Relaxed structures: SrZnP

In SrZnP, every P atom was replaced by As or Sb. Each began in the structure of SrZnP, and the atoms and the lattice relaxed within its symmetry.

SrZnP (C2/m), relaxed in r2SCAN+SOC (our DFT code):
{"group": "C2/m", "cell": {"a": 10.276, "b": 4.249, "c": 6.598, "beta": 100.02}, "sites": [["P", "4i", 0.1764, 0, 0.7697], ["Sr", "4i", 0.121, 0, 0.2887], ["Zn", "4i", 0.1143, 0.5, 0.934]]}

SrZnP (C2/m), relaxed in LDA (SIESTA):
{"group": "C2/m", "cell": {"a": 10.056, "b": 4.165, "c": 6.421, "beta": 99.98}, "sites": [["P", "4i", 0.1767, 0, 0.7712], ["Sr", "4i", 0.1206, 0, 0.2882], ["Zn", "4i", 0.1123, 0.5, 0.9353]]}

SrZnAs (C2/m), relaxed in PBEsol (our DFT code):
{"group": "C2/m", "cell": {"a": 10.392, "b": 4.357, "c": 6.596, "beta": 99.66}, "sites": [["As", "4i", 0.1755, 0, 0.7673], ["Sr", "4i", 0.1216, 0, 0.2813], ["Zn", "4i", 0.1098, 0.5, 0.9342]]}

SrZnAs (C2/m), relaxed in r2SCAN (our DFT code):
{"group": "C2/m", "cell": {"a": 10.495, "b": 4.39, "c": 6.691, "beta": 99.62}, "sites": [["As", "4i", 0.1752, 0, 0.7669], ["Sr", "4i", 0.122, 0, 0.2828], ["Zn", "4i", 0.1098, 0.5, 0.9345]]}

SrZnAs (C2/m), relaxed in r2SCAN+SOC (our DFT code):
{"group": "C2/m", "cell": {"a": 10.494, "b": 4.389, "c": 6.691, "beta": 99.6}, "sites": [["As", "4i", 0.1752, 0, 0.7668], ["Sr", "4i", 0.122, 0, 0.2827], ["Zn", "4i", 0.1097, 0.5, 0.9345]]}

SrZnSb (C2/m), relaxed in PBEsol (our DFT code):
{"group": "C2/m", "cell": {"a": 10.959, "b": 4.627, "c": 6.842, "beta": 99.29}, "sites": [["Sb", "4i", 0.1736, 0, 0.7636], ["Sr", "4i", 0.1216, 0, 0.2677], ["Zn", "4i", 0.103, 0.5, 0.9362]]}

SrZnSb (C2/m), relaxed in r2SCAN (our DFT code):
{"group": "C2/m", "cell": {"a": 11.08, "b": 4.673, "c": 6.949, "beta": 99.09}, "sites": [["Sb", "4i", 0.1729, 0, 0.7636], ["Sr", "4i", 0.1224, 0, 0.2693], ["Zn", "4i", 0.1025, 0.5, 0.936]]}

SrZnSb (C2/m), relaxed in r2SCAN+SOC (our DFT code):
{"group": "C2/m", "cell": {"a": 11.08, "b": 4.673, "c": 6.947, "beta": 99.09}, "sites": [["Sb", "4i", 0.1728, 0, 0.7635], ["Sr", "4i", 0.1224, 0, 0.2691], ["Zn", "4i", 0.1024, 0.5, 0.9358]]}

SrZnSb (C2/m), relaxed in LDA (SIESTA):
{"group": "C2/m", "cell": {"a": 10.836, "b": 4.53, "c": 6.738, "beta": 99.44}, "sites": [["Sb", "4i", 0.1739, 0, 0.7594], ["Sr", "4i", 0.1197, 0, 0.2678], ["Zn", "4i", 0.1008, 0.5, 0.9359]]}

SrZnAs (C2/m), held on the lattice of SrZnP, relaxed in HSE06 (our DFT code):
{"group": "C2/m", "cell": {"a": 10.293, "b": 4.249, "c": 6.653, "beta": 100.28}, "sites": [["As", "4i", 0.1757, 0, 0.7609], ["Sr", "4i", 0.1205, 0, 0.2867], ["Zn", "4i", 0.112, 0.5, 0.9341]]}

SrZnAs (C2/m), held on the lattice of SrZnP, relaxed in PBEsol (our DFT code):
{"group": "C2/m", "cell": {"a": 10.164, "b": 4.214, "c": 6.503, "beta": 100.0}, "sites": [["As", "4i", 0.1759, 0, 0.7634], ["Sr", "4i", 0.1205, 0, 0.284], ["Zn", "4i", 0.1099, 0.5, 0.9337]]}

SrZnAs (C2/m), held on the lattice of SrZnP, relaxed in r2SCAN (our DFT code):
{"group": "C2/m", "cell": {"a": 10.277, "b": 4.25, "c": 6.598, "beta": 100.02}, "sites": [["As", "4i", 0.1755, 0, 0.7636], ["Sr", "4i", 0.1209, 0, 0.2854], ["Zn", "4i", 0.11, 0.5, 0.9341]]}

SrZnAs (C2/m), held on the lattice of SrZnP, relaxed in r2SCAN+SOC (our DFT code):
{"group": "C2/m", "cell": {"a": 10.275, "b": 4.249, "c": 6.598, "beta": 100.02}, "sites": [["As", "4i", 0.1755, 0, 0.7636], ["Sr", "4i", 0.1209, 0, 0.2854], ["Zn", "4i", 0.11, 0.5, 0.9341]]}
